Relaxed structures: Fe5PtNi4

The amount of Co in Fe5PtNi4 was varied, by putting it in place of one Ni atom (next to 8 Fe, 3 Ni and 1 Pt) in cells of 20 and 10 atoms. In each cell the atoms and the lattice relaxed.

Fe5PtNi4 (Pmmm), spin-polarized, relaxed in AM05 (VASP):
{"group": "Pmmm", "cell": {"a": 2.538, "b": 3.544, "c": 12.597}, "sites": [["Fe", "1a", 0, 0, 0], ["Fe", "2q", 0, 0, 0.1951], ["Fe", "2q", 0, 0, 0.388], ["Ni", "2t", 0.5, 0.5, 0.0976], ["Ni", "2t", 0.5, 0.5, 0.2921], ["Pt", "1h", 0.5, 0.5, 0.5]]}

Co substituting for Ni (next to 8 Fe, 3 Ni and 1 Pt) in Fe5PtNi4 (Pmmm), 12.5% Co, spin-polarized, relaxed in PBE (our DFT code):
20
Lattice="-2.5931 3.5727 0 -2.5931 -3.5727 0 2.5931 0 12.871" pbc="T T T"
Fe -2.593 0 0.003
Fe 0 0 0.003
Ni -1.297 -1.786 1.24
Ni -1.297 1.786 1.258
Fe -2.593 0 2.511
Fe 0 0 2.511
Co -1.297 -1.786 3.757
Ni -1.297 1.786 3.754
Fe -2.593 0 4.98
Fe 0 0 4.98
Pt -1.297 1.786 6.432
Pt -1.297 -1.786 6.451
Fe -2.593 0 7.883
Fe 0 0 7.883
Ni -1.297 -1.786 9.124
Ni -1.297 1.786 9.113
Fe -2.593 0 10.366
Fe 0 0 10.366
Ni -1.297 -1.786 11.618
Ni -1.297 1.786 11.608

Co substituting for Ni (next to 8 Fe, 3 Ni and 1 Pt) in Fe5PtNi4 (Pmmm), 25% Co, spin-polarized, relaxed in PBE (our DFT code):
10
Lattice="2.5909 0 0 0 3.5645 0 0 0 12.9132" pbc="T T T"
Fe 0 0 0.001
Ni 1.295 1.782 1.248
Fe 0 0 2.514
Co 1.295 1.782 3.765
Fe 0 0 4.997
Pt 1.295 1.782 6.468
Fe 0 0 7.912
Ni 1.295 1.782 9.153
Fe 0 0 10.402
Ni 1.295 1.782 11.649

Co substituting for Ni (next to 8 Fe, 3 Ni and 1 Pt) in Fe5PtNi4 (Pmmm), 25% Co, spin-polarized, relaxed in AM05 (VASP):
10
Lattice="2.5461 0 0 0 3.5131 0 0 0 12.6636" pbc="T T T"
Fe 0 0 0.004
Ni 1.273 1.757 1.229
Fe 0 0 2.474
Co 1.273 1.757 3.694
Fe 0 0 4.899
Pt 1.273 1.757 6.339
Fe 0 0 7.754
Ni 1.273 1.757 8.972
Fe 0 0 10.198
Ni 1.273 1.757 11.424
